Relaxed structures: Lu

In pure Lu, every Lu atom was replaced by Sc or Hf. Each began in the structure of Lu, and the atoms and the lattice relaxed within its symmetry.

Lu (P63/mmc), relaxed in rev-vdW-DF2 (CP2K):
{"group": "P6_3/mmc", "cell": {"a": 3.447, "c": 5.371}, "sites": [["Lu", "2c", "1/3", "2/3", 0.25]]}

Hf (P63/mmc), relaxed in rev-vdW-DF2 (CP2K):
{"group": "P6_3/mmc", "cell": {"a": 3.192, "c": 5.082}, "sites": [["Hf", "2c", "1/3", "2/3", 0.25]]}
